Relaxed structures from a DFT study of Sb on Si's site in Si3N4 (P31c)

They can include metastable forms and reference structures, such as a clean host or a free molecule. Learned potentials proposed many of the starting structures, and made any amorphous part.

A periodic cell (N48SbSi35, charge -2, atomic moments summing to 0.5 μB), relaxed in r2SCAN:
84
Lattice="3.8763 -6.7139 5.6197 -7.7525 0 5.6197 -3.8763 -6.7139 -5.6197" pbc="T T T"
N -3.885 -6.721 -3.946
N -2.711 -8.882 -2.608
N -6.345 -6.696 -2.577
N -2.631 -4.631 -2.567
N -1.652 -11.09 -1.263
N -5.09 -9.328 -1.296
N -8.801 -6.408 -1.287
N -1.016 -6.384 -1.252
N -5.572 -4.399 -1.272
N -1.188 -2.609 -1.278
Si -3.583 -8.466 -1.153
N -3.892 -6.747 -1.146
Si -5.521 -6.137 -1.149
Si -2.566 -5.624 -1.109
Si -1.357 -9.963 -0.003
Si -6.224 -9.62 -0.016
Si -8.032 -7.279 -0.014
Si -0.109 -7.305 -0.026
Si -5.265 -3.208 -0.034
Si -2.337 -2.87 -0.009
N -2.728 -8.993 0.199
N -6.42 -6.737 0.183
N -2.731 -4.541 0.228
N -1.139 -10.806 1.532
N -5.621 -9.021 1.514
N -8.82 -7.025 1.532
N -5.087 -3.928 1.528
N -1.7 -2.309 1.522
Si -10.339 -7.861 1.648
Si -5.622 -7.279 1.614
N -4.167 -6.502 1.629
Si 0.32 -11.732 1.656
N -0.017 -7.468 1.701
Sb -2.297 -7.418 1.653
Si -3.684 -4.899 1.659
Si -1.634 -0.581 1.674
N -3.89 -11.198 2.482
N -7.777 -4.464 2.491
N -0.035 -4.502 2.502
Si -4.112 -12.877 2.813
Si -2.311 -10.53 2.791
Si -5.246 -10.154 2.78
Si -8.016 -6.148 2.817
Si 1.554 -3.869 2.822
Si -6.228 -3.767 2.796
Si -9.132 -3.439 2.805
Si -1.377 -3.448 2.801
Si -0.129 -6.219 2.871
N -6.521 -11.331 3.006
N -6.413 -6.719 3.014
N -2.715 -4.51 3.042
N -6.597 -2.1 3.033
N -2.664 -8.891 3.077
N 1.565 -6.541 3.136
N -5.045 -9.351 4.319
Si -5.464 -6.126 4.342
N -5.567 -4.384 4.287
Si -6.436 -12.296 4.449
Si -3.582 -8.416 4.43
N -3.841 -6.71 4.367
N -0.977 -6.335 4.41
Si -2.545 -5.585 4.406
Si 2.307 -6.076 4.542
Si -7.471 -1.688 4.457
N -7.739 -8.995 5.185
N -0.016 -8.901 5.289
N -3.921 -2.248 5.299
Si -6.183 -9.619 5.604
Si -5.258 -3.296 5.608
Si -0.218 -7.222 5.658
N -6.219 -6.737 5.69
N -6.524 -11.31 5.849
N -2.676 -8.797 5.832
N -2.71 -4.592 5.82
N -6.536 -2.132 5.832
N 1.433 -6.712 5.888
N -5.551 -9.066 7.132
N -5.062 -4.093 7.144
N -1.058 -7.026 7.175
Si -3.611 -5.056 7.247
Si -2.639 -7.806 7.253
Si -5.754 -7.313 7.273
N -3.962 -6.729 7.259
N -3.848 -6.705 10.15

A periodic cell (N48SbSi35, atomic moments summing to 0.7 μB), relaxed in r2SCAN:
84
Lattice="3.8763 -6.7139 5.6197 -7.7525 0 5.6197 -3.8763 -6.7139 -5.6197" pbc="T T T"
N -3.891 -6.73 -3.966
N -2.647 -8.844 -2.583
N -6.336 -6.693 -2.595
N -2.636 -4.62 -2.588
N -1.668 -11.111 -1.266
N -5.058 -9.329 -1.292
N -8.822 -6.443 -1.307
N -1.04 -6.401 -1.268
N -1.178 -2.62 -1.274
Si -3.568 -8.437 -1.173
N -3.882 -6.745 -1.158
Si -2.582 -5.601 -1.152
N -5.555 -4.465 -1.231
Si -5.52 -6.185 -1.138
Si -0.11 -7.266 -0.081
Si -1.35 -9.991 0.016
Si -6.199 -9.619 -0.016
Si -8.047 -7.302 -0.027
Si -5.257 -3.25 -0.019
Si -2.331 -2.889 -0.012
N -2.657 -8.884 0.203
N -6.433 -6.773 0.183
N -2.702 -4.571 0.221
N -5.58 -9.032 1.527
N -8.82 -7.015 1.517
N -0.676 -6.998 1.488
N -4.191 -6.5 1.55
N -1.714 -2.32 1.524
Si 0.308 -11.746 1.647
N -1.162 -10.822 1.55
Si -10.331 -7.85 1.646
Si -5.663 -7.292 1.623
Si -3.652 -4.906 1.64
N -5.054 -3.942 1.556
Si -1.642 -0.588 1.643
Sb -2.534 -7.663 1.815
N -3.902 -11.228 2.493
N -7.77 -4.467 2.495
N 0.026 -4.435 2.517
Si -4.114 -12.909 2.802
Si -2.311 -10.655 2.85
Si -5.241 -10.169 2.81
Si -8.027 -6.15 2.804
Si -0.106 -6.117 2.814
Si -6.21 -3.791 2.814
Si 1.604 -3.809 2.823
Si -9.125 -3.44 2.816
Si -1.357 -3.442 2.799
N -6.524 -11.321 3.019
N -6.42 -6.737 3.047
N 1.507 -6.654 3.031
N -2.638 -4.601 3.002
N -6.568 -2.12 3.061
N -2.653 -9.033 3.227
N -0.984 -6.39 4.313
N -5.567 -4.419 4.314
Si -6.448 -12.309 4.445
N -5.071 -9.364 4.354
N -3.847 -6.758 4.382
Si -5.475 -6.152 4.385
Si -2.54 -5.614 4.411
Si -3.605 -8.476 4.528
Si 2.275 -6.122 4.471
Si -7.461 -1.704 4.471
N -7.753 -8.969 5.279
N -0.02 -8.945 5.263
N -3.908 -2.272 5.299
Si -6.202 -9.626 5.63
Si -0.212 -7.263 5.601
Si -5.25 -3.308 5.614
N -6.549 -11.312 5.844
N -6.224 -6.772 5.773
N 1.426 -6.737 5.835
N -2.668 -4.603 5.81
N -6.526 -2.14 5.847
N -2.674 -8.848 5.892
N -1.021 -7.049 7.138
N -5.032 -4.108 7.149
N -5.589 -9.033 7.159
Si -5.483 -7.298 7.248
Si -3.558 -5.026 7.243
Si -2.554 -7.846 7.287
N -3.855 -6.722 7.252
N -3.871 -6.719 10.103

A periodic cell (N48SbSi35, charge -5), relaxed in r2SCAN:
84
Lattice="3.8763 -6.7139 5.6197 -7.7525 0 5.6197 -3.8763 -6.7139 -5.6197" pbc="T T T"
N -3.865 -6.708 -3.979
N -2.652 -8.843 -2.611
N -6.308 -6.713 -2.587
N -2.572 -4.623 -2.627
N -1.626 -11.113 -1.28
N -5.042 -9.289 -1.306
N -8.75 -6.447 -1.287
N -5.508 -4.445 -1.254
N -1.116 -2.615 -1.347
N -3.864 -6.72 -1.198
N -1.072 -6.415 -1.243
Si -3.54 -8.43 -1.146
Si -5.489 -6.168 -1.122
Si -2.564 -5.562 -1.127
Si -5.176 -3.136 -0.121
Si -2.295 -2.811 -0.091
Si -1.377 -9.958 0.037
Si -6.204 -9.696 -0.049
Si -7.951 -7.318 0.004
Si -0.147 -7.277 -0.02
N -2.665 -4.441 0.141
N -2.664 -8.899 0.187
N -6.33 -6.793 0.229
N -1.139 -10.84 1.541
N -5.711 -9.168 1.505
N -8.831 -7.025 1.484
N -0.796 -7.038 1.51
N -4.837 -3.554 1.466
N -1.651 -2.266 1.461
Si 0.342 -11.728 1.634
Si -10.327 -7.85 1.619
Si -3.662 -4.846 1.649
Si -1.611 -0.554 1.629
Si -5.518 -7.302 1.785
Sb -2.953 -7.213 1.828
N -3.851 -11.236 2.481
N -5.062 -5.641 2.468
N -7.684 -4.582 2.451
N 0.039 -4.432 2.489
Si -5.998 -4.021 2.711
Si -4.073 -12.909 2.798
Si -2.282 -10.555 2.836
Si -5.234 -10.206 2.76
Si -8.012 -6.274 2.838
Si -0.136 -6.154 2.759
Si 1.618 -3.817 2.817
Si -8.999 -3.496 2.761
Si -1.337 -3.393 2.782
N -6.47 -11.412 2.981
N 1.522 -6.657 2.993
N -2.669 -4.382 3.03
N -6.524 -2.216 3.008
N -2.569 -8.971 3.202
N -6.634 -7.176 3.191
Si -5.484 -6.177 4.217
Si -2.595 -5.728 4.175
N -5.036 -9.439 4.323
N -0.929 -6.304 4.312
Si -6.403 -12.344 4.43
Si 2.314 -6.125 4.425
N -5.677 -4.408 4.423
Si -7.386 -1.752 4.401
Si -3.579 -8.482 4.461
N -3.915 -6.816 4.597
N 0.056 -8.82 5.093
N -7.745 -8.991 5.311
N -3.904 -2.281 5.271
Si -6.182 -9.626 5.591
Si -0.185 -7.184 5.563
Si -5.25 -3.317 5.621
N -2.69 -4.678 5.706
N -6.525 -11.326 5.813
N -2.646 -8.834 5.835
N -6.252 -6.77 5.763
N 1.469 -6.684 5.825
N -6.519 -2.135 5.838
N -5.518 -9.066 7.116
N -0.98 -7.051 7.127
Si -5.462 -7.303 7.187
Si -3.516 -5.072 7.172
N -4.986 -4.101 7.168
Si -2.515 -7.91 7.266
N -3.824 -6.764 7.3
N -3.829 -6.753 10.089

A periodic cell (N48SbSi35, charge -4, atomic moments summing to 0.5 μB), relaxed in r2SCAN:
84
Lattice="3.8763 -6.7139 5.6197 -7.7525 0 5.6197 -3.8763 -6.7139 -5.6197" pbc="T T T"
N -3.874 -6.712 -3.976
N -2.665 -8.843 -2.613
N -6.313 -6.699 -2.592
N -2.579 -4.624 -2.616
N -1.633 -11.105 -1.272
N -5.057 -9.298 -1.299
N -8.761 -6.448 -1.296
N -1.12 -2.643 -1.322
Si -3.559 -8.428 -1.17
N -3.873 -6.715 -1.176
N -1.064 -6.413 -1.245
N -5.524 -4.43 -1.244
Si -5.506 -6.158 -1.126
Si -2.557 -5.571 -1.132
Si -5.162 -3.144 -0.092
Si -2.3 -2.844 -0.071
Si -1.352 -9.954 0.035
Si -6.218 -9.653 -0.026
Si -7.972 -7.318 -0.007
Si -0.111 -7.264 -0.031
N -2.661 -8.89 0.169
N -6.35 -6.807 0.211
N -2.681 -4.487 0.176
N -1.138 -10.833 1.542
N -5.749 -9.159 1.529
N -8.836 -7.029 1.483
N -0.764 -7.045 1.5
N -4.804 -3.531 1.502
N -1.674 -2.285 1.483
Si 0.34 -11.729 1.639
Si -10.333 -7.851 1.615
Si -1.622 -0.562 1.63
Sb -3.004 -7.361 1.683
Si -3.657 -4.868 1.684
Si -5.551 -7.31 1.763
N -5.071 -5.649 2.402
N -7.685 -4.578 2.447
N -3.86 -11.219 2.487
N 0.039 -4.438 2.5
Si -0.135 -6.16 2.75
Si -6.007 -4.007 2.705
Si -4.08 -12.898 2.793
Si -2.282 -10.552 2.833
Si -5.245 -10.194 2.777
Si -8.012 -6.27 2.832
Si 1.612 -3.816 2.823
Si -9.002 -3.496 2.769
Si -1.336 -3.414 2.791
N -6.482 -11.396 3.011
N 1.525 -6.65 2.996
N -6.548 -2.212 3.001
N -2.626 -4.486 3.05
N -2.57 -8.944 3.152
N -6.626 -7.161 3.19
Si -5.46 -6.17 4.18
N -5.018 -9.409 4.328
N -0.958 -6.335 4.302
Si -6.408 -12.344 4.446
Si -3.549 -8.467 4.441
Si 2.308 -6.121 4.432
Si -2.548 -5.627 4.355
N -5.642 -4.412 4.399
Si -7.402 -1.753 4.404
N -3.83 -6.777 4.458
N 0.062 -8.843 5.091
N -7.73 -8.984 5.303
N -3.918 -2.283 5.263
Si -6.167 -9.619 5.599
Si -0.185 -7.209 5.56
Si -5.262 -3.32 5.617
N -6.198 -6.777 5.737
N -6.519 -11.322 5.825
N -2.627 -8.818 5.819
N 1.459 -6.691 5.823
N -2.671 -4.64 5.78
N -6.529 -2.141 5.836
N -5.515 -9.062 7.128
N -0.983 -7.042 7.119
Si -5.459 -7.301 7.192
Si -3.533 -5.053 7.222
N -4.997 -4.095 7.17
Si -2.514 -7.903 7.264
N -3.82 -6.751 7.267
N -3.836 -6.752 10.088

A periodic cell (N48SbSi35, charge -4, atomic moments summing to 0.5 μB), relaxed in r2SCAN:
84
Lattice="3.8763 -6.7139 5.6197 -7.7525 0 5.6197 -3.8763 -6.7139 -5.6197" pbc="T T T"
N -3.895 -6.671 -3.987
N -2.899 -8.821 -2.71
N -6.346 -6.699 -2.55
N -2.62 -4.598 -2.541
N -5.058 -9.359 -1.233
Si -3.601 -8.405 -1.189
N -3.913 -6.678 -1.159
N -8.783 -6.356 -1.245
N -1.044 -6.411 -1.233
N -5.638 -4.393 -1.213
N -1.132 -2.673 -1.223
Si -5.53 -6.114 -1.137
Si -2.57 -5.59 -1.129
Sb -1.468 -10.47 -0.522
Si -6.215 -9.618 0.033
Si -7.97 -7.223 0.006
Si -5.246 -3.291 0.039
Si -2.301 -2.889 0.048
Si -0.228 -7.275 0.078
N -2.705 -8.746 0.191
N -6.338 -6.686 0.275
N -2.674 -4.588 0.268
N -5.626 -9.011 1.578
Si -2.594 -7.859 1.616
Si -10.353 -7.816 1.605
N -8.779 -7.038 1.555
N -1.111 -6.99 1.559
N -5.048 -4.114 1.564
N -1.689 -2.344 1.588
Si 0.287 -11.683 1.69
N -1.138 -10.794 1.697
Si -5.531 -7.28 1.695
N -3.912 -6.707 1.69
Si -3.563 -5.024 1.696
Si -1.633 -0.59 1.676
N -3.89 -11.176 2.513
N -0.013 -4.554 2.55
N -7.769 -4.493 2.522
Si 1.614 -3.84 2.722
Si -4.112 -12.865 2.833
Si -2.311 -10.513 2.84
Si -6.201 -3.841 2.819
Si -9.114 -3.417 2.825
Si -5.254 -10.153 2.855
Si -0.278 -6.264 2.91
Si -8.003 -6.176 2.855
Si -1.321 -3.48 2.86
N -2.705 -8.83 3.043
N -6.544 -2.159 3.014
N -6.513 -11.286 3.101
N -6.352 -6.68 3.093
N -2.654 -4.603 3.088
N 1.111 -7.195 3.255
N -5.562 -4.369 4.346
N -5.013 -9.339 4.385
N -1.116 -6.425 4.444
Si 2.224 -6.207 4.387
Si -7.437 -1.71 4.431
Si -6.479 -12.28 4.517
Si -3.573 -8.398 4.476
N -3.921 -6.704 4.48
Si -5.54 -6.108 4.541
Si -2.614 -5.567 4.556
N -3.822 -2.139 5.145
N -7.65 -8.883 5.339
N -0.017 -9.002 5.364
Si -5.176 -3.137 5.525
Si -0.216 -7.303 5.649
Si -6.148 -9.558 5.712
N -2.622 -8.836 5.845
N -6.479 -2.043 5.772
N -6.449 -11.281 5.942
N 1.423 -6.858 5.876
N -2.752 -4.556 5.92
N -6.367 -6.609 5.958
N -4.922 -3.646 7.071
N -5.494 -8.972 7.207
N -1.007 -7.057 7.199
N -3.827 -6.742 7.196
Si -2.565 -7.831 7.258
Si -5.538 -7.091 7.475
Si -3.808 -4.965 7.475
N -5.248 -5.394 8.462
N -3.845 -6.775 10.107

A periodic cell (N48SbSi35, charge -5), relaxed in r2SCAN:
84
Lattice="3.8763 -6.7139 5.6197 -7.7525 0 5.6197 -3.8763 -6.7139 -5.6197" pbc="T T T"
N -3.717 -6.813 -4.121
Si -5.465 -7.02 -3.902
N -2.634 -8.876 -2.635
N -2.632 -4.555 -2.604
N -6.576 -7.078 -2.477
Si -5.517 -6.004 -1.453
N -8.831 -6.489 -1.277
N -1.037 -6.364 -1.311
N -1.15 -2.624 -1.29
N -4.947 -9.349 -1.248
Si -3.513 -8.333 -1.208
N -3.9 -6.652 -1.249
Si -2.584 -5.552 -1.2
N -5.73 -4.264 -1.148
Si -7.874 -7.249 -0.067
Si -6.13 -9.628 0.015
Si -0.366 -7.361 -0.015
Si -5.272 -3.183 0.024
Si -2.285 -2.828 0.034
N -2.521 -8.378 0.127
N -6.274 -6.663 0.153
N -2.666 -4.532 0.214
Sb -1.512 -10.358 0.423
N -5.533 -8.994 1.533
N -8.675 -7.095 1.502
N -5.02 -3.997 1.542
N -1.633 -2.257 1.526
Si 0.227 -11.752 1.625
Si -10.222 -7.894 1.569
Si -5.505 -7.228 1.582
N -1.049 -6.945 1.567
Si -2.588 -7.731 1.664
N -3.908 -6.598 1.693
Si -3.561 -4.931 1.651
N -1.331 -12.061 2.448
N -7.756 -4.475 2.461
N 0.005 -4.485 2.523
N -3.898 -11.235 2.586
Si 1.594 -3.832 2.664
Si -4.141 -12.939 2.842
Si -2.283 -10.553 2.771
Si -5.194 -10.156 2.819
Si -7.973 -6.173 2.786
Si -0.228 -6.176 2.84
Si -6.203 -3.801 2.759
Si -9.119 -3.439 2.777
Si -1.325 -3.383 2.804
N -6.442 -11.317 3.049
N -2.773 -8.767 3.022
N 1.302 -6.93 3.043
N -6.332 -6.675 3.005
N -6.569 -2.122 2.979
N -2.627 -4.538 3.052
N -5.048 -9.291 4.333
Si 2.3 -6.211 4.315
N -5.56 -4.385 4.254
Si -3.606 -8.362 4.441
N -1.062 -6.365 4.365
Si -7.42 -1.715 4.434
Si -6.411 -12.304 4.492
N -3.913 -6.653 4.492
Si -5.552 -6.121 4.457
Si -2.592 -5.522 4.521
N -3.785 -2.217 5.219
N -7.709 -8.969 5.265
N -0.004 -8.9 5.345
Si -5.139 -3.226 5.456
Si -6.189 -9.65 5.6
Si -0.212 -7.205 5.63
N -6.433 -2.14 5.742
N -2.665 -8.73 5.838
N -6.412 -6.705 5.825
N 1.444 -6.698 5.772
N -6.294 -11.342 5.87
N -2.703 -4.555 5.91
N -5.081 -3.974 6.942
N -5.528 -9.039 7.112
N -1.091 -6.965 7.125
Si -2.626 -7.752 7.246
Si -5.594 -7.322 7.225
N -3.98 -6.687 7.292
Si -3.827 -4.955 7.565
N -5.089 -4.768 9.157
N -3.83 -6.767 10.058

A periodic cell (N96SbSi71, charge +1), relaxed in r2SCAN:
168
Lattice="0 13.4278 0 11.6288 6.7139 0 -3.8763 6.7139 -11.2395" pbc="T T T"
N -2.782 8.883 -11.056
N 1.257 11.317 -11.028
N 5.302 13.39 -11.035
N -2.428 13.466 -11.005
N 1.211 15.56 -11.034
N -2.624 18.003 -11.029
N 5.015 18.103 -11.018
N 1.417 20.119 -11.029
N 5.077 22.271 -11.028
N 2.716 9.34 -9.714
N -1.666 11.109 -9.711
N 2.857 13.121 -9.714
N -1.151 16.041 -9.722
N 2.184 17.826 -9.72
N -1.034 19.836 -9.716
N 6.729 19.823 -9.714
N 6.066 24.529 -9.719
Si 1.327 12.302 -9.601
Si 6.124 12.832 -9.601
Si -1.613 12.855 -9.597
N 0.014 13.425 -9.596
N 7.764 13.393 -9.601
Si 0.32 15.127 -9.607
Si 8.107 15.07 -9.552
Si -2.548 18.989 -9.605
Si 5.174 19.051 -9.572
Si 2.236 19.561 -9.603
N 3.862 20.157 -9.587
Si 4.183 21.853 -9.6
N 6.619 15.965 -9.545
N 0.009 8.941 -8.757
N 7.752 22.367 -8.757
N 3.871 15.665 -8.744
Si -2.302 16.303 -8.452
Si -0.221 7.255 -8.433
Si 1.576 9.6 -8.437
Si -1.327 9.982 -8.427
Si 3.657 13.971 -8.432
Si 5.415 16.308 -8.351
Si 2.514 16.701 -8.438
Si 7.535 20.684 -8.429
Si 6.403 23.404 -8.44
N -2.59 8.803 -8.206
N 1.208 11.286 -8.219
N -2.454 13.435 -8.22
N 5.302 13.444 -8.22
N 1.244 15.538 -8.218
N -2.663 17.988 -8.216
N 5.085 18.006 -8.207
N 1.418 20.151 -8.215
N 5.122 22.25 -8.219
N -1.021 7.004 -6.899
N 2.186 9.02 -6.908
N -1.157 10.799 -6.903
N 6.594 10.798 -6.909
N 2.849 13.725 -6.904
N -1.686 15.73 -6.925
N 6.041 15.723 -6.852
N 2.714 17.518 -6.906
N 6.72 20.435 -6.91
Si 2.242 7.287 -6.792
Si 0.316 11.721 -6.793
Si 8.065 11.714 -6.797
N 0 13.421 -6.79
N 7.755 13.417 -6.793
Si -1.629 13.998 -6.801
Si 6.122 13.987 -6.785
Si 1.318 14.542 -6.797
Si 9.081 14.527 -6.777
Si 4.18 18.44 -6.782
N 3.873 20.138 -6.788
Si 5.191 21.258 -6.795
N 0.006 17.897 -5.95
N 3.873 11.181 -5.945
N 7.749 17.883 -5.939
Si -1.344 16.864 -5.665
Si -0.213 6.152 -5.625
Si 2.524 10.146 -5.633
Si 5.444 10.529 -5.635
Si 3.65 12.865 -5.625
Si 6.398 16.858 -5.599
Si 1.574 17.241 -5.629
Si 9.323 17.229 -5.634
Si 7.526 19.573 -5.639
N 1.423 6.686 -5.404
N 5.084 8.841 -5.412
N 1.247 11.306 -5.411
N 9.002 11.301 -5.413
N 5.296 13.386 -5.407
N 8.958 15.545 -5.405
N 1.213 15.553 -5.41
N 5.112 18.01 -5.406
N 9.17 20.102 -5.425
N -1.023 6.39 -4.089
N 2.714 9.32 -4.106
N 6.056 11.103 -4.1
N 2.841 13.114 -4.094
N -1.17 16.025 -4.149
N 6.594 16.033 -4.077
N 2.181 17.819 -4.094
N 9.955 17.799 -4.114
N 6.707 19.818 -4.116
Si 2.243 6.125 -3.981
N 3.87 6.702 -3.982
Si 4.183 8.402 -3.994
Si 1.312 12.295 -3.987
Si 9.075 12.292 -3.99
Si 6.115 12.835 -3.982
N -0.011 13.415 -3.982
N 7.752 13.407 -3.979
Si 0.306 15.115 -3.998
Si 8.063 15.113 -3.982
Si 5.182 19.008 -3.992
Si 9.995 19.526 -4.017
N 7.709 8.916 -3.196
N 0.005 8.94 -3.136
N 3.874 15.655 -3.141
Si 9.267 9.566 -2.939
Si 7.51 7.227 -2.839
Si -0.216 7.258 -2.82
Si 1.578 9.593 -2.829
Si 6.374 9.964 -2.839
Si 3.65 13.971 -2.822
Si 5.443 16.312 -2.814
Si 2.528 16.687 -2.828
Si 10.282 16.686 -2.827
N 1.425 6.726 -2.59
N 5.103 8.813 -2.602
N 1.215 11.277 -2.606
N 8.969 11.255 -2.599
N 5.291 13.441 -2.597
N 1.228 15.542 -2.602
N 8.997 15.536 -2.604
N 5.095 18 -2.605
N 9.132 20.063 -2.635
N 9.894 8.855 -1.477
N 2.761 4.061 -1.288
N 6.726 7.014 -1.292
N 2.202 9.026 -1.299
N 6.578 10.791 -1.309
N 2.839 13.747 -1.278
N 10.597 13.755 -1.284
N 6.05 15.742 -1.279
N 10.472 17.506 -1.291
Si 4.215 5.008 -1.181
N 3.884 6.703 -1.172
Si 9.983 7.144 -1.234
Si 2.264 7.299 -1.18
Si 5.194 7.83 -1.177
Si 0.328 11.688 -1.177
Si 8.015 11.743 -1.218
N 0.004 13.385 -1.178
N 7.736 13.438 -1.192
Si 6.106 14.014 -1.175
Si 1.296 14.534 -1.192
Si 9.058 14.557 -1.179
N 0.146 4.611 -0.41
N 3.877 11.192 -0.325
N 7.756 17.898 -0.325
Sb 10.324 10.087 -0.063
Si 1.648 3.834 -0.007
Si 7.525 6.154 -0.01
Si 2.537 10.143 -0.015
Si 5.444 10.533 -0.013
Si 3.65 12.877 -0.008
Si 11.438 12.98 0
Si 6.404 16.868 -0.007
Si 9.325 17.241 -0.012

A periodic cell (N96SbSi71, charge -1), relaxed in r2SCAN:
168
Lattice="0 13.4278 0 11.6288 6.7139 0 -3.8763 6.7139 -11.2395" pbc="T T T"
Si -0.221 19.597 -11.237
Si 2.517 23.589 -11.225
N 5.324 13.377 -11.059
N -2.698 8.845 -11.015
N 1.257 11.336 -11.013
N -2.463 13.509 -10.986
N 1.213 15.568 -11.025
Sb 4.93 16.036 -11.01
N -2.623 18.011 -11.018
N 4.98 18.108 -11.009
N 1.428 20.112 -11.015
N 5.074 22.283 -11.012
N 2.709 9.338 -9.699
N -1.703 11.122 -9.736
N 2.859 13.149 -9.702
N -1.148 16.061 -9.705
N 2.183 17.814 -9.69
N -1.028 19.83 -9.705
N 6.723 19.83 -9.719
N 6.063 24.537 -9.707
Si 1.317 12.321 -9.592
Si 6.13 12.841 -9.592
Si -1.645 12.851 -9.622
N 0 13.435 -9.588
N 7.749 13.424 -9.608
Si 0.315 15.132 -9.597
Si 7.993 15.156 -9.629
N 6.449 15.913 -9.568
Si -2.564 19.023 -9.605
Si 5.207 19.015 -9.594
Si 2.256 19.561 -9.588
N 3.876 20.153 -9.558
Si 4.182 21.845 -9.586
N -0.018 8.955 -8.754
N 7.75 22.379 -8.746
N 3.872 15.682 -8.569
Si -1.385 9.994 -8.474
Si 7.528 20.682 -8.457
Si -0.228 7.269 -8.434
Si 1.553 9.606 -8.434
Si 3.649 13.964 -8.383
Si -2.307 16.317 -8.439
Si 2.495 16.719 -8.376
Si 6.401 23.411 -8.43
N -2.673 8.841 -8.232
N 1.209 11.297 -8.213
N -2.458 13.447 -8.219
N 5.289 13.428 -8.195
N 1.236 15.54 -8.199
Si 5.469 16.329 -8.249
N -2.674 18.005 -8.22
N 5.094 18.019 -8.165
N 1.414 20.165 -8.211
N 5.115 22.267 -8.205
N -1.043 7.03 -6.904
N 2.169 9.029 -6.901
N -1.173 10.799 -6.922
N 6.591 10.807 -6.898
N 2.824 13.706 -6.875
N -1.692 15.741 -6.907
N 2.694 17.561 -6.867
N 6.721 20.447 -6.911
Si 2.233 7.296 -6.783
Si 0.299 11.718 -6.795
Si 8.066 11.721 -6.794
N -0.012 13.422 -6.784
N 7.746 13.419 -6.791
Si -1.641 14.005 -6.804
Si 6.119 13.982 -6.763
Si 1.301 14.544 -6.776
Si 9.048 14.559 -6.812
N 6.065 15.72 -6.77
Si 4.18 18.461 -6.76
N 3.868 20.157 -6.764
Si 5.195 21.267 -6.789
N 3.871 11.18 -5.929
N -0.009 17.914 -5.938
N 7.744 17.9 -5.915
Si -0.233 6.174 -5.622
Si 2.516 10.149 -5.625
Si 5.447 10.534 -5.62
Si 3.642 12.86 -5.602
Si -1.352 16.87 -5.636
Si 9.321 17.233 -5.642
Si 1.555 17.262 -5.596
Si 7.517 19.592 -5.631
Si 6.402 16.877 -5.545
N 1.412 6.697 -5.396
N 5.091 8.848 -5.401
N 1.239 11.311 -5.408
N 8.997 11.313 -5.411
N 5.287 13.383 -5.388
N 1.205 15.567 -5.401
N 8.942 15.554 -5.411
N 5.106 18.024 -5.377
N 9.163 20.115 -5.422
N -1.158 2.619 -4.114
N -1.033 6.409 -4.088
N 2.718 9.327 -4.099
N 6.062 11.109 -4.088
N 2.838 13.113 -4.076
N 2.168 17.833 -4.068
N 9.972 17.796 -4.126
N 6.703 19.845 -4.104
Si 2.233 6.141 -3.963
N 3.866 6.716 -3.967
Si 4.191 8.413 -3.98
Si 1.304 12.298 -3.978
Si 9.067 12.302 -3.983
Si 6.115 12.843 -3.962
N -0.015 13.421 -3.984
N 7.745 13.424 -3.98
Si 0.309 15.125 -3.977
Si 8.066 15.126 -3.971
N 6.601 16.058 -4.031
Si 5.18 19.025 -3.963
Si 9.993 19.523 -4.024
N 0.007 8.942 -3.132
N 7.759 8.935 -3.126
N 3.87 15.669 -3.133
Si 7.531 7.24 -2.825
Si -0.229 7.256 -2.794
Si 1.579 9.586 -2.819
Si 9.348 9.597 -2.824
Si 6.412 9.978 -2.818
Si 3.64 13.987 -2.804
Si 5.43 16.331 -2.787
Si 2.515 16.701 -2.789
Si 10.289 16.692 -2.825
N 1.425 6.757 -2.585
N 5.125 8.823 -2.595
N 1.213 11.271 -2.604
N 8.936 11.285 -2.608
N 5.287 13.457 -2.585
N 1.255 15.514 -2.602
N 8.999 15.557 -2.599
N 5.081 18.018 -2.578
N 9.13 20.015 -2.636
N 9.982 8.865 -1.412
N 2.738 4.052 -1.26
N 6.722 7.006 -1.286
Si 10.032 7.166 -1.286
N 2.206 9.038 -1.287
N 6.585 10.835 -1.3
N 2.848 13.746 -1.266
N 10.592 13.77 -1.273
N 6.028 15.755 -1.254
N 10.475 17.505 -1.282
Si 4.168 5.002 -1.152
N 3.871 6.711 -1.158
Si 5.187 7.83 -1.171
Si 0.336 11.685 -1.172
Si 8.057 11.799 -1.195
N 0.029 13.371 -1.191
N 7.737 13.485 -1.194
Si 6.107 14.026 -1.161
Si 1.297 14.558 -1.151
Si 9.078 14.573 -1.167
Si 2.238 7.302 -1.146
N 0.042 4.554 -0.478
N 3.881 11.197 -0.313
N 7.753 17.898 -0.305
Si 1.45 3.852 -0.044
Si 7.526 6.151 -0.005
Si 2.538 10.153 -0.004
Si 5.45 10.546 -0.005
Si 11.42 12.815 -0.036
Si 9.327 17.246 0
